Relaxed structures: TiTaGe

One point defect at a time was put into TiTaGe: Ti vacancy; Ge vacancy (9-fold site); Ta vacancy. The perfect cell has 27 atoms. Its lattice was held, and the atoms relaxed.

A neutral Ti vacancy in TiTaGe (P31m), 27-atom cell, relaxed in r2SCAN:
26
Lattice="3.4312 5.9429 3.5873 -6.8623 0 3.5873 3.4312 -5.9429 3.5873" pbc="T T T"
Ta 1.373 -2.543 1.748
Ta 1.373 2.543 1.748
Ta -2.827 0 1.817
Ge 0.449 0 2.013
Ti -5.124 0 3.477
Ge -0.007 -3.96 3.595
Ge 3.308 -1.884 3.574
Ti -0.869 -1.478 3.584
Ti -0.869 1.478 3.584
Ge 3.308 1.884 3.574
Ge -0.007 3.96 3.595
Ti 2.593 -4.474 3.726
Ti 2.593 4.474 3.726
Ge 0.386 0 5.18
Ta -2.861 0 5.341
Ta -2.071 -3.505 5.381
Ta 1.384 -2.498 5.422
Ta 4.003 0 5.399
Ta 1.384 2.498 5.422
Ta -2.071 3.505 5.381
Ti -0.92 -1.45 7.034
Ti -0.92 1.45 7.034
Ge -0.038 -3.927 7.177
Ge -0.038 3.927 7.177
Ti 1.723 0 7.286
Ge -0.142 0 8.971

A neutral Ti vacancy in TiTaGe (P31m), 27-atom cell, relaxed in PBEsol:
26
Lattice="3.4126 5.9108 3.5597 -6.8252 0 3.5597 3.4126 -5.9108 3.5597" pbc="T T T"
Ta 1.363 -2.543 1.736
Ta 1.363 2.543 1.736
Ta -2.817 0 1.809
Ge 0.507 0 2.027
Ti -5.098 0 3.436
Ge 3.286 -1.878 3.544
Ge 3.286 1.878 3.544
Ge -0.009 -3.936 3.574
Ti -0.874 -1.46 3.564
Ti -0.874 1.46 3.564
Ge -0.009 3.936 3.574
Ti 2.581 -4.456 3.719
Ti 2.581 4.456 3.719
Ge 0.477 0 5.101
Ta -2.071 -3.482 5.339
Ta -2.881 0 5.293
Ta -2.071 3.482 5.339
Ta 1.383 -2.492 5.385
Ta 3.96 0 5.359
Ta 1.383 2.492 5.385
Ti -0.916 -1.426 6.948
Ti -0.916 1.426 6.948
Ge -0.05 -3.898 7.121
Ge -0.05 3.898 7.121
Ti 1.713 0 7.248
Ge -0.163 0 8.901

A neutral Ge vacancy (9-fold site) in TiTaGe (P31m), 27-atom cell, relaxed in r2SCAN:
{"group": "R3", "cell": {"a": 11.886, "c": 10.762}, "sites": [["Ge", "3a", 0, 0, 0.0015], ["Ge", "3a", 0, 0, 0.6641], ["Ge", "9b", 0.0026, 0.3301, 0.1666], ["Ge", "9b", 0.0052, 0.6709, 0], ["Ta", "9b", 0.0607, 0.8602, 0.1625], ["Ta", "9b", 0.0609, 0.8654, 0.8325], ["Ta", "9b", 0.0615, 0.8587, 0.5053], ["Ti", "9b", 0.1687, 0.4178, 0.6637], ["Ti", "9b", 0.171, 0.4173, 0.3358], ["Ti", "9b", 0.1854, 0.4479, 0.0007]]}

A neutral Ge vacancy (9-fold site) in TiTaGe (P31m), 27-atom cell, relaxed in PBEsol:
{"group": "R3", "cell": {"a": 11.822, "c": 10.679}, "sites": [["Ge", "3a", 0, 0, 0.001], ["Ge", "3a", 0, 0, 0.6644], ["Ge", "9b", 0.0026, 0.33, 0.1666], ["Ge", "9b", 0.0055, 0.6708, 0.9999], ["Ta", "9b", 0.0608, 0.8604, 0.1623], ["Ta", "9b", 0.0612, 0.865, 0.8324], ["Ta", "9b", 0.0618, 0.8588, 0.5055], ["Ti", "9b", 0.1691, 0.418, 0.6637], ["Ti", "9b", 0.1712, 0.4175, 0.3358], ["Ti", "9b", 0.1859, 0.4489, 0.0008]]}

A neutral Ta vacancy in TiTaGe (P31m), 27-atom cell, relaxed in r2SCAN:
26
Lattice="3.4312 5.9429 3.5873 -6.8623 0 3.5873 3.4312 -5.9429 3.5873" pbc="T T T"
Ta 1.345 -2.464 1.779
Ta -2.81 0 1.814
Ge 0.046 0 1.815
Ta 1.345 2.464 1.779
Ti 1.838 0 3.528
Ti 2.553 -4.442 3.604
Ge -0.003 -3.943 3.587
Ti -0.901 -1.495 3.627
Ti -5.072 0 3.593
Ti -0.901 1.495 3.627
Ge -0.003 3.943 3.587
Ti 2.553 4.442 3.604
Ge -3.425 -1.984 3.667
Ge -3.425 1.984 3.667
Ta -1.989 -3.577 5.391
Ta 1.403 -2.444 5.386
Ge 0.097 0 5.367
Ta 4.018 0 5.372
Ta 1.403 2.444 5.386
Ta -1.989 3.577 5.391
Ge -3.441 -1.982 7.105
Ti -0.909 -1.501 7.109
Ti -0.909 1.501 7.109
Ge -3.441 1.982 7.105
Ti 1.78 0 7.225
Ge -0.042 0 8.95

A neutral Ta vacancy in TiTaGe (P31m), 27-atom cell, relaxed in PBEsol:
26
Lattice="3.4126 5.9108 3.5597 -6.8252 0 3.5597 3.4126 -5.9108 3.5597" pbc="T T T"
Ta 1.329 -2.452 1.762
Ta -2.796 0 1.802
Ge 0.034 0 1.796
Ta 1.329 2.452 1.762
Ti 1.824 0 3.491
Ti 2.535 -4.412 3.573
Ge -0.003 -3.923 3.559
Ti -0.894 -1.486 3.603
Ti -5.05 0 3.566
Ti -0.894 1.486 3.603
Ge -0.003 3.923 3.559
Ti 2.535 4.412 3.573
Ge -3.403 -1.964 3.655
Ge -3.403 1.964 3.655
Ta 1.396 -2.434 5.346
Ge 0.109 0 5.326
Ta 3.996 0 5.329
Ta 1.396 2.434 5.346
Ta -1.976 -3.564 5.352
Ta -1.976 3.564 5.352
Ge -3.421 -1.963 7.036
Ge -3.421 1.963 7.036
Ti -0.898 -1.494 7.055
Ti -0.898 1.494 7.055
Ti 1.775 0 7.176
Ge -0.043 0 8.884
